Relaxed structures: In2AlSb3

Films of In2AlSb3 with (010) faces were cut to different thicknesses. Each has the bulk's composition, and bare surfaces. Indices refer to the conventional cell of the ordered crystal (Imm2). On the cubic axes of the simpler crystal in which Al and In aren't told apart, (010) is of the type {110}. The in-plane lattice was held at the bulk's, and all atoms relaxed.

The (010) surface of In2AlSb3 (Imm2), 6.8 Å film, relaxed in r2SCAN (VASP):
6
Lattice="4.5517 0 0 0 6.4177 0 0 0 17.4712" pbc="T T F"
Sb 0 6.294 6.277
In 2.276 1.377 6.943
Sb 2.276 3.59 8.736
Al 0 5.134 8.736
In 2.276 1.377 10.528
Sb 0 6.294 11.195

The (010) surface of In2AlSb3 (Imm2), 13.6 Å film, relaxed in r2SCAN (VASP):
12
Lattice="4.5517 0 0 0 6.4177 0 0 0 24.2525" pbc="T T F"
Sb 0 6.241 6.249
In 2.276 1.242 7.068
Al 0 4.95 8.6
Sb 2.276 3.475 8.771
Sb 0 0.029 10.845
In 2.276 1.712 11.027
In 0 4.921 13.226
Sb 2.276 3.238 13.408
Sb 0 0.266 15.482
Al 2.276 1.741 15.652
In 0 4.451 17.184
Sb 2.276 3.032 18.004

The (010) surface of In2AlSb3 (Imm2), 13.6 Å film, relaxed in PBEsol (VASP):
12
Lattice="4.5371 0 0 0 6.3801 0 0 0 24.2525" pbc="T T F"
Sb 0 6.21 6.264
In 2.269 1.22 7.129
Al 0 4.925 8.609
Sb 2.269 3.459 8.802
Sb 0 0.032 10.847
In 2.269 1.7 11.041
In 0 4.89 13.212
Sb 2.269 3.222 13.405
Sb 0 0.269 15.451
Al 2.269 1.735 15.644
In 0 4.41 17.124
Sb 2.269 3.02 17.988

The (010) surface of In2AlSb3 (Imm2), 20.3 Å film, relaxed in r2SCAN (VASP):
18
Lattice="4.5517 0 0 0 6.4177 0 0 0 31.0338" pbc="T T F"
Sb 0 6.203 6.239
In 2.276 1.21 7.042
Al 0 4.922 8.597
Sb 2.276 3.444 8.739
Sb 0 6.405 10.852
In 2.276 1.672 10.98
Sb 2.276 3.216 13.346
In 0 4.89 13.252
Sb 0 0.194 15.517
Al 2.276 1.662 15.517
Sb 2.276 3.216 17.688
In 0 4.89 17.782
In 2.276 1.672 20.054
Sb 0 6.405 20.182
Sb 2.276 3.444 22.295
Al 0 4.922 22.436
In 2.276 1.21 23.991
Sb 0 6.203 24.795
